Relaxed structures: MgSnN2

The amount of O in MgSnN2 was varied, by putting it in place of one N atom (next to 1 Mg and 3 Sn) in cells of 36, 16 and 8 atoms. In each cell the atoms and the lattice relaxed.

O substituting for N (next to 1 Mg and 3 Sn) in MgSnN2 (P3m1), 5.56% O, relaxed in PBEsol (VASP):
{"group": "R3m", "cell": {"a": 10.315, "c": 16.585}, "sites": [["Mg", "3a", 0, 0, 0.1055], ["Mg", "3a", 0, 0, 0.4401], ["Mg", "3a", 0, 0, 0.7736], ["Mg", "18c", 0.001, 0.3341, 0.4399], ["N", "3a", 0, 0, 0.5688], ["N", "3a", 0, 0, 0.9029], ["N", "9b", 0.2213, 0.1106, 0.404], ["N", "9b", 0.2218, 0.1109, 0.0719], ["N", "9b", 0.222, 0.111, 0.7381], ["N", "18c", 0.0006, 0.3339, 0.2355], ["O", "3a", 0, 0, 0.235], ["Sn", "9b", 0.2188, 0.4377, 0.951], ["Sn", "9b", 0.2216, 0.1108, 0.6178], ["Sn", "9b", 0.2221, 0.111, 0.951]]}

O substituting for N (next to 1 Mg and 3 Sn) in MgSnN2 (P3m1), 12.5% O, relaxed in PBEsol (VASP):
16
Lattice="-1.7291 2.9954 5.5122 1.7295 -2.9952 5.5122 6.9169 -0.0002 0.0002" pbc="T T T"
O 1.729 0.998 2.03
N 5.187 1.004 2.064
Sn 3.489 -0.017 2.861
Sn 6.885 -0.018 2.859
N 0.003 0.002 4.853
N 3.456 -0.001 4.86
Mg 3.451 -2.001 5.42
Mg 6.925 -1.999 5.439
Mg 1.728 0.998 5.439
Mg 5.19 1.006 5.439
N 1.726 0.997 7.577
N 5.193 0.994 7.577
Sn 0 0 8.381
Sn 3.459 0.035 8.374
N 0.002 0.001 10.384
N 3.457 -0.002 10.372

O substituting for N (next to 1 Mg and 3 Sn) in MgSnN2 (P3m1), 25% O, relaxed in PBEsol (VASP):
8
Lattice="3.497 0 0 -1.7485 3.0285 0 0 0 10.9274" pbc="T T T"
O 1.749 1.01 2.004
Sn 0 0 2.822
N 0 0 4.823
Mg 1.749 1.01 5.411
N 1.749 1.01 7.535
Sn 0 0 8.294
N 0 0 10.308
Mg 1.749 1.01 10.817
